Tetragonal PtRhAl2 from first principles

PtRhAl2 was built from PtCuAl2 (I4/mmm) by replacing Cu by Rh.

Method
PBEsol: plane-wave DFT (our DFT code), gave the structure
PET-OMat-S: machine-learned potential, relaxed for itself

Computing times, on virtual CPUs of a shared Intel Xeon server
Method | k-points | One run
PBEsol (our DFT code) | 12×12×12 | 40 s on 1 CPU
r2SCAN (our DFT code) | 12×12×12 | 37 s on 1 CPU
HSE06 (our DFT code) | 10×10×10 | 53 s on 4 CPUs
RPA@r2SCAN (VASP) | n/a | not given
PET-OMat-S | n/a | under 1 s on 1 CPU
PBEsol+DMFT (w2dynamics) | 16×16×16 | not given
One run is the wall time to compute the 4-atom cell from scratch, at fixed geometry with those k-points, plus any analysis of its bands, orbitals and charges, which differs between methods. The RPA's time for a cell covers about twenty starts of its program, on the primitive cell and several k-meshes, which count as one run. DMFT's k-points and times are for primitive cells, which can have fewer atoms, and one run covers its bands and all the iterations of its loop.

The plasma energy is the unscreened one, from the bands' slopes on the Fermi surface, which was sampled on a fine grid of its own, and not on the k-mesh. It is not the plasmon's energy, which is shifted by transitions between bands. Among metals that have been measured, Drude fits to optical data mostly come within 10% of such values for simple and noble metals. They are up to about 40% lower for transition metals and their compounds, and lower still for strongly correlated ones. The mean over directions is a root mean square, and can be far from the value in any one direction: here the values in the basal plane and along c differ by a factor of up to 1.7. Spin-orbit coupling can matter with Pt: in tests on metals with 5d elements, it lowered the plasma energy by 5% typically and 17% at most. The product ρλ of resistivity and mean free path follows from the Fermi surface alone, which was sampled on a fine grid of its own, and not on the k-mesh. It assumes one mean free path λ for all electrons, and gives neither ρ nor λ by itself. The smaller it is, the less resistivity a thin film's or wire's surfaces add. As a guide to real films it is rough: among metals that have been measured, fits to resistivity against thickness match it for some, and are larger for most, at times tenfold. The mean over directions is a harmonic one, and can be far from the value in any one direction: here the values in the basal plane and along c differ by a factor of up to 2.8. Spin-orbit coupling can matter with Pt: in tests on W and Pt, it raised ρλ by 10 to 25%.

Structure
The crystal is tetragonal (I4/mmm). Its primitive cell in extended XYZ format, in Å:
4
Lattice="-2.0207 2.0207 3.3561 2.0207 -2.0207 3.3561 2.0207 2.0207 -3.3561" pbc="T T T"
Al 0 2.021 1.678
Al 2.021 0 1.678
Rh 0 0 3.356
Pt 0 0 0

Stability
At 0 K, PBEsol finds an imaginary vibration in a supercell of 256 atoms, which may only come from too few k-points, though PBEsol in the program Quantum ESPRESSO finds no imaginary vibration at the zone centre. The RPA's numerical error is about 5 meV per atom in a crystal with a clear gap and 15 in one without, or at times three times that, so it doesn't resolve smaller differences. In RPA@r2SCAN (VASP), at the PBEsol geometry and so with some strain energy, this crystal's formation energy from the elements is −1.040 eV/atom.

Properties
Method | Formation energy (eV/atom) | Volume per atom (Å³) | Drude plasma energy (mean over directions), in eV | Resistivity times mean free path, ρλ (mean over directions), in 10⁻¹⁶ Ω m²
PBEsol | −1.020 | 13.70 | 6.77 | 11.2
PET-OMat-S | −1.013 | 14.10 | n/a | n/a

It has no band gap in PBEsol. It has none in HSE06 either. Dynamical mean-field theory (PBEsol+DMFT in w2dynamics; U = 4.5 eV and J = 0.67 eV on Rh d) describes the paramagnet at 600 K. Such results depend on U and J. The paramagnet is a Fermi liquid. It has a mass enhancement of 1.0 and no large unscreened d moment.